Relaxed structures from a DFT study of interstitial Cu in BN (F-43m)

They can include metastable forms, forms that only their symmetry keeps from distorting, and reference structures, such as a clean host or a free molecule. Many lattices were held, and may come from another functional.

A supercell with the defect (32 B, 1 Cu and 32 N atoms, charge +1), relaxed in r2SCAN:
65
Lattice="0 7.2267 0 -7.2267 0 0 0 0 7.2267" pbc="T T T"
B -5.42 1.807 0
B -1.877 1.849 0.045
B -5.375 5.35 0.043
B -1.819 5.395 0.006
B -3.597 7.206 0.05
B -0.26 0.113 0.292
N -2.754 0.908 0.947
N -4.528 2.698 0.892
N -0.916 2.731 0.905
N -6.322 4.507 0.909
N -2.715 4.506 0.908
N -4.515 6.311 0.925
N -6.361 0.92 0.953
N -0.945 6.276 0.967
B -1.865 0.008 1.847
B -3.633 1.804 1.813
B -0.021 1.856 1.823
B -5.423 3.62 1.787
B -1.815 3.624 1.81
B -7.224 5.409 1.823
B -3.61 5.412 1.817
B -5.423 7.219 1.821
N -4.511 0.904 2.701
N -0.947 0.92 2.688
N -2.721 2.715 2.705
N -6.319 2.754 2.667
N -4.512 4.512 2.699
N -0.905 4.533 2.709
N -6.325 6.33 2.71
N -2.711 6.322 2.726
B -5.377 1.852 3.543
B -3.598 0.003 3.603
B -0.021 0.047 3.553
B -1.831 1.813 3.602
B -3.603 3.617 3.605
B -7.219 3.653 3.556
B -5.414 5.408 3.589
B -1.796 5.431 3.625
N -6.383 1.088 4.282
N -2.71 0.901 4.523
N -4.495 2.711 4.504
N -0.951 2.773 4.476
N -6.307 4.495 4.473
N -2.694 4.515 4.515
N -4.453 6.282 4.469
N -0.883 6.344 4.537
B -7.114 2.099 5.16
B -3.599 1.804 5.412
B -5.37 3.629 5.399
B -1.817 3.629 5.423
B -7.18 5.36 5.399
B -3.574 5.362 5.428
B -5.128 6.966 5.533
B -1.867 7.206 5.467
Cu -6.737 0.49 5.91
N -4.467 0.866 6.341
N -2.719 2.716 6.324
N -6.306 2.76 6.286
N -4.473 4.473 6.328
N -0.897 4.517 6.321
N -6.139 6.089 6.264
N -2.732 6.28 6.34
N -1.138 0.844 6.508
B -3.607 3.594 7.224
B -0.008 3.628 7.224

A supercell with the defect (108 B, 1 Cu and 108 N atoms, charge +1), relaxed in r2SCAN:
217
Lattice="0 10.84 0 -10.84 0 0 0 0 10.84" pbc="T T T"
B -5.42 1.806 0.006
B -3.631 3.628 0.006
B -9.027 5.419 0
B -5.416 5.411 0.002
B -1.812 5.426 0.004
B -10.833 7.215 0.009
B -7.199 7.192 0.007
B -3.616 7.215 0.006
B -5.411 9.013 0.014
B -1.827 9.009 0.008
B -7.183 10.815 0.041
B -3.639 10.833 0.024
B -1.891 1.859 0.056
B -8.977 8.947 0.054
B -0.264 0.116 0.299
N -6.313 0.895 0.919
N -8.141 2.698 0.893
N -4.529 2.714 0.91
N -0.918 2.731 0.917
N -9.939 4.516 0.899
N -6.326 4.509 0.903
N -2.717 4.524 0.908
N -8.123 6.309 0.909
N -4.518 6.316 0.908
N -0.903 6.321 0.907
N -9.928 8.101 0.93
N -6.316 8.115 0.914
N -2.715 8.117 0.912
N -8.117 9.92 0.926
N -4.524 9.925 0.92
N -9.975 0.918 0.957
N -2.769 0.913 0.958
N -0.947 9.886 0.978
B -7.228 1.8 1.81
B -3.647 1.812 1.834
B -0.023 1.847 1.85
B -9.039 3.616 1.805
B -5.427 3.613 1.808
B -1.82 3.632 1.818
B -7.225 5.412 1.808
B -3.618 5.421 1.812
B -0.002 5.422 1.809
B -9.027 7.208 1.822
B -5.417 7.217 1.814
B -1.809 7.219 1.815
B -10.837 9.004 1.841
B -7.215 9.019 1.826
B -3.622 9.023 1.819
B -9.036 10.824 1.829
B -5.42 10.833 1.826
B -1.869 0.005 1.868
N -8.134 0.899 2.71
N -4.534 0.903 2.729
N -0.923 0.911 2.728
N -9.943 2.724 2.72
N -6.33 2.708 2.707
N -2.723 2.719 2.717
N -8.13 4.512 2.703
N -4.522 4.517 2.711
N -0.909 4.527 2.713
N -9.935 6.318 2.713
N -6.322 6.317 2.712
N -2.713 6.323 2.715
N -8.126 8.121 2.719
N -4.517 8.123 2.718
N -0.905 8.118 2.725
N -9.94 9.929 2.721
N -6.32 9.929 2.722
N -2.732 9.93 2.736
B -3.632 0.001 3.629
B -0.006 0.001 3.623
B -9.033 1.812 3.613
B -5.428 1.807 3.617
B -1.826 1.819 3.622
B -7.225 3.614 3.606
B -3.621 3.62 3.616
B -0.005 3.632 3.613
B -9.031 5.422 3.605
B -5.42 5.419 3.613
B -1.811 5.427 3.616
B -7.221 7.22 3.615
B -3.614 7.225 3.619
B 0 7.222 3.619
B -9.029 9.026 3.62
B -5.417 9.027 3.621
B -1.811 9.027 3.626
B -7.223 10.836 3.616
N -9.938 0.909 4.513
N -6.32 0.903 4.513
N -2.727 0.907 4.515
N -8.124 2.715 4.504
N -4.522 2.714 4.516
N -0.913 2.725 4.509
N -9.936 4.534 4.499
N -6.321 4.517 4.512
N -2.715 4.523 4.517
N -8.125 6.321 4.511
N -4.515 6.323 4.518
N -0.905 6.33 4.516
N -9.935 8.129 4.518
N -6.318 8.126 4.518
N -2.71 8.13 4.524
N -8.127 9.935 4.515
N -4.517 9.934 4.525
N -0.908 9.938 4.518
B -9.024 0.005 5.41
B -1.825 0.006 5.407
B -7.211 1.811 5.402
B -3.624 1.812 5.417
B -0.006 1.83 5.394
B -9.026 3.64 5.386
B -5.418 3.618 5.415
B -1.816 3.624 5.411
B -10.838 5.434 5.401
B -7.219 5.422 5.411
B -3.614 5.424 5.419
B -9.027 7.223 5.409
B -5.414 7.225 5.419
B -1.806 7.231 5.422
B -7.218 9.029 5.413
B -3.611 9.032 5.426
B 0.001 9.034 5.418
B -5.414 10.838 5.417
N -8.103 0.91 6.296
N -4.515 0.904 6.324
N -0.937 0.919 6.283
N -6.314 2.713 6.316
N -2.722 2.717 6.318
N -9.926 2.763 6.264
N -8.119 4.523 6.31
N -4.516 4.52 6.32
N -0.909 4.541 6.301
N -9.931 6.32 6.306
N -6.315 6.322 6.318
N -2.709 6.329 6.323
N -8.121 8.123 6.311
N -4.51 8.128 6.324
N -0.899 8.134 6.326
N -9.931 9.947 6.318
N -6.308 9.933 6.312
N -2.707 9.94 6.329
B -8.979 1.862 7.141
B -7.192 0.002 7.198
B -3.614 -0.001 7.229
B -0.017 0.049 7.15
B -5.412 1.81 7.221
B -1.83 1.813 7.206
B -7.206 3.623 7.213
B -3.62 3.621 7.224
B -10.833 3.674 7.163
B -9.019 5.427 7.207
B -5.412 5.422 7.222
B -1.811 5.432 7.222
B -10.832 7.212 7.208
B -7.214 7.217 7.217
B -3.607 7.228 7.226
B -9.026 9.012 7.203
B -5.407 9.028 7.221
B -1.801 9.038 7.232
N -9.99 1.099 7.886
N -6.313 0.898 8.124
N -2.715 0.908 8.142
N -8.107 2.722 8.114
N -4.518 2.712 8.13
N -0.953 2.783 8.086
N -9.927 4.534 8.11
N -6.312 4.518 8.124
N -2.721 4.531 8.128
N -8.114 6.314 8.12
N -4.509 6.322 8.128
N -0.901 6.324 8.125
N -9.92 8.089 8.096
N -6.297 8.107 8.125
N -2.704 8.131 8.135
N -8.056 9.892 8.081
N -4.515 9.931 8.133
N -0.884 9.955 8.15
B -10.721 2.106 8.768
B -7.204 1.803 9.018
B -3.623 1.815 9.04
B -5.416 3.615 9.031
B -1.835 3.647 9.036
B -8.991 3.656 9.009
B -10.838 5.428 9.027
B -7.207 5.419 9.027
B -3.616 5.425 9.032
B -9.009 7.2 9.027
B -5.404 7.207 9.035
B -1.804 7.224 9.034
B -10.79 8.956 9.016
B -7.165 8.969 9.04
B -3.626 9.013 9.041
B -5.41 10.832 9.035
B -1.883 10.821 9.084
B -8.734 10.574 9.151
Cu -10.383 0.457 9.49
N -4.521 0.9 9.944
N -6.323 2.705 9.934
N -2.737 2.735 9.945
N -9.92 2.762 9.898
N -8.114 4.525 9.93
N -4.52 4.519 9.938
N -0.909 4.526 9.933
N -9.929 6.318 9.935
N -6.305 6.305 9.938
N -2.709 6.323 9.938
N -8.076 8.069 9.947
N -4.518 8.112 9.942
N -0.892 8.123 9.943
N -9.741 9.693 9.884
N -6.305 9.915 9.946
N -8.076 0.863 9.953
N -2.75 9.901 9.954
N -1.147 0.847 10.134
B -9.034 1.804 10.839
B -7.223 3.611 10.834
B -0.015 3.634 10.837

A supercell with the defect (32 B, 1 Cu and 32 N atoms, charge +1), relaxed in HSE06 with r2SCAN's correction to the forces for the k-mesh:
65
Lattice="0 7.1949 0 -7.1949 0 0 0 0 7.1949" pbc="T T T"
B -5.393 1.797 0
B -1.867 1.842 0.048
B -5.345 5.323 0.045
B -1.807 5.37 0.007
B -3.578 7.173 0.049
B -0.257 0.113 0.292
N -2.739 0.902 0.945
N -4.507 2.683 0.89
N -0.91 2.716 0.904
N -6.293 4.484 0.908
N -2.702 4.482 0.907
N -4.493 6.28 0.923
N -6.33 0.913 0.95
N -0.94 6.243 0.965
B -1.852 0.006 1.837
B -3.613 1.795 1.806
B -0.017 1.846 1.816
B -5.394 3.603 1.78
B -1.803 3.607 1.804
B -7.188 5.383 1.815
B -3.59 5.387 1.81
B -5.395 7.186 1.813
N -4.489 0.897 2.691
N -0.94 0.912 2.678
N -6.288 2.738 2.658
N -2.707 2.699 2.695
N -4.49 4.488 2.69
N -0.9 4.509 2.7
N -6.296 6.298 2.701
N -2.697 6.29 2.716
B -0.017 0.044 3.538
B -5.348 1.845 3.526
B -7.184 3.634 3.542
B -3.578 0.002 3.587
B -1.82 1.803 3.586
B -3.583 3.6 3.59
B -5.386 5.383 3.573
B -1.784 5.406 3.61
N -6.35 1.08 4.266
N -4.432 6.25 4.45
N -2.696 0.894 4.506
N -4.473 2.697 4.487
N -0.947 2.758 4.457
N -6.278 4.471 4.457
N -2.681 4.493 4.497
N -0.877 6.313 4.52
B -7.076 2.089 5.135
B -3.58 1.795 5.389
B -5.344 3.613 5.376
B -1.807 3.612 5.401
B -7.146 5.334 5.376
B -3.556 5.338 5.404
B -1.856 7.173 5.442
B -5.102 6.933 5.511
Cu -6.709 0.482 5.881
N -6.11 6.059 6.242
N -4.447 0.859 6.315
N -6.277 2.743 6.261
N -2.706 2.701 6.299
N -4.452 4.451 6.303
N -0.891 4.494 6.296
N -2.719 6.25 6.314
N -1.131 0.84 6.482
B -3.587 3.576 7.194
B -0.004 3.61 7.193

A supercell with the defect (32 B, 1 Cu and 32 N atoms, charge +1), relaxed in PBEsol with r2SCAN's correction to the forces for the k-mesh:
65
Lattice="0 7.2134 0 -7.2134 0 0 0 0 7.2134" pbc="T T T"
B -7.212 3.618 0.006
B -3.598 3.594 0.004
B -1.808 5.395 0.01
B -3.594 7.204 0.048
B -1.873 1.867 0.057
B -5.351 5.341 0.062
B -0.204 0.117 0.261
N -6.334 0.921 0.938
N -2.744 0.913 0.946
N -4.517 2.696 0.895
N -0.91 2.733 0.913
N -6.307 4.498 0.918
N -2.705 4.503 0.912
N -4.499 6.304 0.931
N -0.933 6.276 0.96
B -5.402 0.002 1.813
B -1.85 0.012 1.832
B -3.619 1.809 1.81
B -0.009 1.853 1.814
B -5.404 3.616 1.789
B -1.804 3.623 1.812
B -7.206 5.402 1.817
B -3.596 5.409 1.818
N -4.495 0.907 2.697
N -0.938 0.922 2.681
N -6.301 2.747 2.668
N -2.71 2.713 2.707
N -4.5 4.508 2.702
N -0.901 4.523 2.708
N -6.308 6.321 2.704
N -2.704 6.313 2.722
B -0.01 0.051 3.513
B -5.346 1.863 3.535
B -3.591 0.008 3.597
B -1.818 1.816 3.6
B -7.202 3.637 3.558
B -3.59 3.618 3.604
B -5.398 5.406 3.59
B -1.798 5.415 3.61
N -6.34 1.098 4.276
N -2.708 0.905 4.519
N -4.481 2.714 4.502
N -0.937 2.761 4.479
N -6.291 4.482 4.474
N -2.69 4.509 4.512
N -4.452 6.281 4.475
N -0.903 6.311 4.51
B -7.096 2.066 5.204
B -3.595 1.811 5.41
B -5.36 3.619 5.398
B -1.811 3.622 5.416
B -7.163 5.318 5.398
B -3.576 5.364 5.42
B -5.147 7.01 5.525
B -1.895 7.203 5.459
Cu -6.934 0.279 5.689
N -4.474 0.879 6.333
N -6.293 2.74 6.291
N -2.715 2.719 6.319
N -4.467 4.469 6.325
N -0.893 4.505 6.317
N -6.116 6.077 6.285
N -2.732 6.275 6.334
N -1.136 0.873 6.51
B -5.416 1.798 7.206
